BaSrCu (I4mm)

The starting structure is a calculated one from the Alexandria database (agm003158989).

We optimised the atoms and lattice with plane-wave r2SCAN in our DFT code, keeping the symmetry. For comparison we relaxed it with the hybrid HSE06 (our DFT code).

Computing times, on virtual CPUs of a shared AMD EPYC server
Method | k-points | One run
r2SCAN (our DFT code) | 9×9×9 | 61 s on 1 CPU
r2SCAN+rVV10 (VASP) | 9×9×9 | not given
HISS (our DFT code) | 7×7×7 | 39 s on 4 CPUs
HSE06 (our DFT code) | 7×7×7 | 44 s on 4 CPUs
One run is the wall time to compute the 3-atom cell from scratch, at fixed geometry with those k-points, plus any analysis of its bands, orbitals and charges, which differs between methods.

The plasma energy is the unscreened one, from the bands' slopes on the Fermi surface, which was sampled on a fine grid of its own, and not on the k-mesh. It is not the plasmon's energy, which is shifted by transitions between bands. Among metals that have been measured, Drude fits to optical data mostly come within 10% of such values for simple and noble metals. They are up to about 40% lower for transition metals and their compounds, and lower still for strongly correlated ones. The mean over directions is a root mean square. The resistivity is only the part that phonons cause in a perfect, ordered crystal, by the Boltzmann equation with harmonic phonons and no thermal expansion. In tests, half of 74 compounds measured 1.1 to 2 times r2SCAN's value, or 1.2 to 2.1 times PBEsol's, in part from their defects. A quarter measured more, carbides often several times as much, and a few about a third less than was computed. The mean over directions is the inverse of the mean conductivity, and is near a polycrystal's value. HSE06 tends to make a metal's bands too wide and its moments too large, so a GGA is often nearer to measurement.

{"space_group": "I4mm (No. 107)", "abc_angstrom": [3.917, 3.917, 14.692], "angles": [90, 90, 90], "sites": [["Cu", "2a", 0, 0, 0.3649], ["Sr", "2a", 0, 0, 0.7467], ["Ba", "2a", 0, 0, 0.9974]]}

Property | r2SCAN | HSE06
Formation energy (eV/atom) | 0.051 | 0.029
Volume per atom (Å³) | 37.57 | 39.29
Resistivity from phonons at 300 K (mean over directions), in μΩ cm | 48.7 | n/a
Drude plasma energy (mean over directions), in eV | 3.43 | n/a

It has no band gap in r2SCAN. It has none in HISS or HSE06 either. LDA in the program VASP disagrees on the volume per atom, giving 32.85 Å³. mBEEF in the program VASP has no result, as its relaxation didn't settle in 14 steps.

At 0 K, r2SCAN finds no imaginary vibration in a supercell of 192 atoms. In r2SCAN it is unstable against its elements.